Relaxed structures: Mg2Ni

Biaxial strain was applied to Mg2Ni in the (11-20) plane. Positive strain is tensile. The atoms and the rest of the lattice relaxed, so that the only stress is the imposed one.

Mg2Ni (P6222), -1% biaxial strain in the (11-20) plane, relaxed in PBEsol (VASP):
{"group": "C222", "cell": {"a": 5.175, "b": 8.815, "c": 12.942}, "sites": [["Mg", "4h", 0, 0.1655, 0.5], ["Mg", "4j", 0, 0.5, 0.3843], ["Mg", "4k", 0.25, 0.25, 0.7178], ["Mg", "4k", 0.25, 0.25, 0.9495], ["Mg", "8l", 0.2468, 0.0814, 0.1667], ["Ni", "2a", 0, 0, 0], ["Ni", "2b", 0, 0.5, 0], ["Ni", "4i", 0, 0, 0.3334], ["Ni", "4k", 0.25, 0.25, 0.3333]]}

Mg2Ni (P6222), -0.5% biaxial strain in the (11-20) plane, relaxed in PBEsol (VASP):
{"group": "C222", "cell": {"a": 5.157, "b": 8.86, "c": 13.007}, "sites": [["Mg", "4h", 0, 0.1649, 0.5], ["Mg", "4j", 0, 0.5, 0.3842], ["Mg", "4k", 0.25, 0.25, 0.7176], ["Mg", "4k", 0.25, 0.25, 0.9494], ["Mg", "8l", 0.2466, 0.0818, 0.1667], ["Ni", "2a", 0, 0, 0], ["Ni", "2b", 0, 0.5, 0], ["Ni", "4i", 0, 0, 0.3333], ["Ni", "4k", 0.25, 0.25, 0.3333]]}

Mg2Ni (P6222), +0.5% biaxial strain in the (11-20) plane, relaxed in PBEsol (VASP):
{"group": "C222", "cell": {"a": 5.124, "b": 8.949, "c": 13.138}, "sites": [["Mg", "4h", 0, 0.1637, 0.5], ["Mg", "4j", 0, 0.5, 0.384], ["Mg", "4k", 0.25, 0.25, 0.7173], ["Mg", "4k", 0.25, 0.25, 0.9491], ["Mg", "8l", 0.2463, 0.0825, 0.1667], ["Ni", "2a", 0, 0, 0], ["Ni", "2b", 0, 0.5, 0], ["Ni", "4i", 0, 0, 0.3333], ["Ni", "4k", 0.25, 0.25, 0.3334]]}

Mg2Ni (P6222), +1% biaxial strain in the (11-20) plane, relaxed in PBEsol (VASP):
{"group": "C222", "cell": {"a": 5.108, "b": 8.993, "c": 13.203}, "sites": [["Mg", "4h", 0, 0.1631, 0.5], ["Mg", "4j", 0, 0.5, 0.3839], ["Mg", "4k", 0.25, 0.25, 0.7171], ["Mg", "4k", 0.25, 0.25, 0.949], ["Mg", "8l", 0.2461, 0.0829, 0.1667], ["Ni", "2a", 0, 0, 0], ["Ni", "2b", 0, 0.5, 0], ["Ni", "4i", 0, 0, 0.3332], ["Ni", "4k", 0.25, 0.25, 0.3334]]}

Mg2Ni (P6222), +1% biaxial strain in the (11-20) plane, other dimensions held, relaxed in PBEsol (VASP):
{"group": "C222", "cell": {"a": 5.141, "b": 8.993, "c": 13.203}, "sites": [["Mg", "4h", 0, 0.1634, 0.5], ["Mg", "4j", 0, 0.5, 0.3837], ["Mg", "4k", 0.25, 0.25, 0.7169], ["Mg", "4k", 0.25, 0.25, 0.9494], ["Mg", "8l", 0.2459, 0.0825, 0.1667], ["Ni", "2a", 0, 0, 0], ["Ni", "2b", 0, 0.5, 0], ["Ni", "4i", 0, 0, 0.3333], ["Ni", "4k", 0.25, 0.25, 0.3334]]}
